Relaxed structures: NbW2Mo

The amount of Ta in NbW2Mo was varied, by putting it in place of one Nb atom in cells of 64, 32 and 16 atoms. In each cell the atoms and the lattice relaxed.

NbW2Mo (Fm-3m), relaxed in PBEsol (our DFT code):
{"group": "Fm-3m", "cell": {"a": 6.345}, "sites": [["Mo", "4b", 0, 0, 0.5], ["Nb", "4a", 0, 0, 0], ["W", "8c", 0.25, 0.25, 0.25]]}

NbW2Mo (Fm-3m), relaxed in LDA (VASP):
{"group": "Fm-3m", "cell": {"a": 6.317}, "sites": [["Mo", "4b", 0, 0, 0.5], ["Nb", "4a", 0, 0, 0], ["W", "8c", 0.25, 0.25, 0.25]]}

NbW2Mo (Fm-3m), relaxed in LAK (VASP):
{"group": "Fm-3m", "cell": {"a": 6.47}, "sites": [["Mo", "4b", 0, 0, 0.5], ["Nb", "4a", 0, 0, 0], ["W", "8c", 0.25, 0.25, 0.25]]}

NbW2Mo (Fm-3m), relaxed in HSE06 (our DFT code):
{"group": "Fm-3m", "cell": {"a": 6.362}, "sites": [["Mo", "4b", 0, 0, 0.5], ["Nb", "4a", 0, 0, 0], ["W", "8c", 0.25, 0.25, 0.25]]}

NbW2Mo (Fm-3m), relaxed in HISS (our DFT code):
{"group": "Fm-3m", "cell": {"a": 6.35}, "sites": [["Mo", "4b", 0, 0, 0.5], ["Nb", "4a", 0, 0, 0], ["W", "8c", 0.25, 0.25, 0.25]]}

Ta substituting for Nb in NbW2Mo (Fm-3m), 6.25% Ta, relaxed in r2SCAN (our DFT code):
{"group": "Im-3m", "cell": {"a": 12.772}, "sites": [["Mo", "8c", 0.25, 0.25, 0.25], ["Mo", "12d", 0, 0.25, 0.5], ["Mo", "12e", 0, 0, 0.2495], ["Nb", "6b", 0, 0, 0.5], ["Nb", "24h", 0, 0.2501, 0.2501], ["Ta", "2a", 0, 0, 0], ["W", "16f", 0.1252, 0.1252, 0.1252], ["W", "48k", 0.125, 0.125, 0.375]]}

Ta substituting for Nb in NbW2Mo (Fm-3m), 6.25% Ta, relaxed in PBEsol (our DFT code):
{"group": "Im-3m", "cell": {"a": 12.699}, "sites": [["Mo", "8c", 0.25, 0.25, 0.25], ["Mo", "12d", 0, 0.25, 0.5], ["Mo", "12e", 0, 0, 0.2496], ["Nb", "6b", 0, 0, 0.5], ["Nb", "24h", 0, 0.2501, 0.2501], ["Ta", "2a", 0, 0, 0], ["W", "16f", 0.1252, 0.1252, 0.1252], ["W", "48k", 0.125, 0.375, 0.375]]}

Ta substituting for Nb in NbW2Mo (Fm-3m), 6.25% Ta, relaxed in HSE06 (our DFT code):
{"group": "Im-3m", "cell": {"a": 12.726}, "sites": [["Mo", "8c", 0.25, 0.25, 0.25], ["Mo", "12d", 0, 0.25, 0.5], ["Mo", "12e", 0, 0, 0.2494], ["Nb", "6b", 0, 0, 0.5], ["Nb", "24h", 0, 0.2502, 0.2502], ["Ta", "2a", 0, 0, 0], ["W", "16f", 0.1253, 0.1253, 0.1253], ["W", "48k", 0.125, 0.375, 0.375]]}

Ta substituting for Nb in NbW2Mo (Fm-3m), 6.25% Ta, relaxed in HISS (our DFT code):
{"group": "Im-3m", "cell": {"a": 12.702}, "sites": [["Mo", "8c", 0.25, 0.25, 0.25], ["Mo", "12d", 0, 0.25, 0.5], ["Mo", "12e", 0, 0, 0.2494], ["Nb", "6b", 0, 0, 0.5], ["Nb", "24h", 0, 0.2502, 0.2502], ["Ta", "2a", 0, 0, 0], ["W", "16f", 0.1253, 0.1253, 0.1253], ["W", "48k", 0.125, 0.375, 0.375]]}

Ta substituting for Nb in NbW2Mo (Fm-3m), 12.5% Ta, relaxed in r2SCAN (our DFT code):
{"group": "Fm-3m", "cell": {"a": 12.772}, "sites": [["Mo", "8c", 0.25, 0.25, 0.25], ["Mo", "24e", 0, 0, 0.2496], ["Nb", "4b", 0, 0, 0.5], ["Nb", "24d", 0, 0.25, 0.25], ["Ta", "4a", 0, 0, 0], ["W", "32f", 0.125, 0.125, 0.375], ["W", "32f", 0.1252, 0.1252, 0.1252]]}

Ta substituting for Nb in NbW2Mo (Fm-3m), 12.5% Ta, relaxed in PBEsol (our DFT code):
{"group": "Fm-3m", "cell": {"a": 12.693}, "sites": [["Mo", "8c", 0.25, 0.25, 0.25], ["Mo", "24e", 0, 0, 0.2497], ["Nb", "4b", 0, 0, 0.5], ["Nb", "24d", 0, 0.25, 0.25], ["Ta", "4a", 0, 0, 0], ["W", "32f", 0.125, 0.125, 0.375], ["W", "32f", 0.1252, 0.1252, 0.1252]]}

Ta substituting for Nb in NbW2Mo (Fm-3m), 12.5% Ta, relaxed in HSE06 (our DFT code):
{"group": "Fm-3m", "cell": {"a": 12.73}, "sites": [["Mo", "8c", 0.25, 0.25, 0.25], ["Mo", "24e", 0, 0, 0.2497], ["Nb", "4b", 0, 0, 0.5], ["Nb", "24d", 0, 0.25, 0.25], ["Ta", "4a", 0, 0, 0], ["W", "32f", 0.1249, 0.1249, 0.3751], ["W", "32f", 0.1253, 0.1253, 0.1253]]}

Ta substituting for Nb in NbW2Mo (Fm-3m), 12.5% Ta, relaxed in HISS (our DFT code):
{"group": "Fm-3m", "cell": {"a": 12.703}, "sites": [["Mo", "8c", 0.25, 0.25, 0.25], ["Mo", "24e", 0, 0, 0.2496], ["Nb", "4b", 0, 0, 0.5], ["Nb", "24d", 0, 0.25, 0.25], ["Ta", "4a", 0, 0, 0], ["W", "32f", 0.1249, 0.1249, 0.3751], ["W", "32f", 0.1253, 0.1253, 0.1253]]}

Ta substituting for Nb in NbW2Mo (Fm-3m), 25% Ta, relaxed in r2SCAN (our DFT code):
{"group": "Pm-3m", "cell": {"a": 6.382}, "sites": [["Mo", "1b", 0.5, 0.5, 0.5], ["Mo", "3d", 0, 0, 0.5], ["Nb", "3c", 0, 0.5, 0.5], ["Ta", "1a", 0, 0, 0], ["W", "8g", 0.2502, 0.2502, 0.2502]]}

Ta substituting for Nb in NbW2Mo (Fm-3m), 25% Ta, relaxed in PBEsol (our DFT code):
{"group": "Pm-3m", "cell": {"a": 6.345}, "sites": [["Mo", "1b", 0.5, 0.5, 0.5], ["Mo", "3d", 0, 0, 0.5], ["Nb", "3c", 0, 0.5, 0.5], ["Ta", "1a", 0, 0, 0], ["W", "8g", 0.2503, 0.2503, 0.2503]]}

Ta substituting for Nb in NbW2Mo (Fm-3m), 25% Ta, relaxed in LDA (VASP):
{"group": "Pm-3m", "cell": {"a": 6.315}, "sites": [["Mo", "1b", 0.5, 0.5, 0.5], ["Mo", "3d", 0, 0, 0.5], ["Nb", "3c", 0, 0.5, 0.5], ["Ta", "1a", 0, 0, 0], ["W", "8g", 0.2501, 0.2501, 0.2501]]}

Ta substituting for Nb in NbW2Mo (Fm-3m), 25% Ta, relaxed in LAK (VASP):
{"group": "Pm-3m", "cell": {"a": 6.466}, "sites": [["Mo", "1b", 0.5, 0.5, 0.5], ["Mo", "3d", 0, 0, 0.5], ["Nb", "3c", 0, 0.5, 0.5], ["Ta", "1a", 0, 0, 0], ["W", "8g", 0.2503, 0.2503, 0.2503]]}

Ta substituting for Nb in NbW2Mo (Fm-3m), 25% Ta, relaxed in HSE06 (our DFT code):
{"group": "Pm-3m", "cell": {"a": 6.362}, "sites": [["Mo", "1b", 0.5, 0.5, 0.5], ["Mo", "3d", 0, 0, 0.5], ["Nb", "3c", 0, 0.5, 0.5], ["Ta", "1a", 0, 0, 0], ["W", "8g", 0.2503, 0.2503, 0.2503]]}

Ta substituting for Nb in NbW2Mo (Fm-3m), 25% Ta, relaxed in HISS (our DFT code):
{"group": "Pm-3m", "cell": {"a": 6.351}, "sites": [["Mo", "1b", 0.5, 0.5, 0.5], ["Mo", "3d", 0, 0, 0.5], ["Nb", "3c", 0, 0.5, 0.5], ["Ta", "1a", 0, 0, 0], ["W", "8g", 0.2504, 0.2504, 0.2504]]}
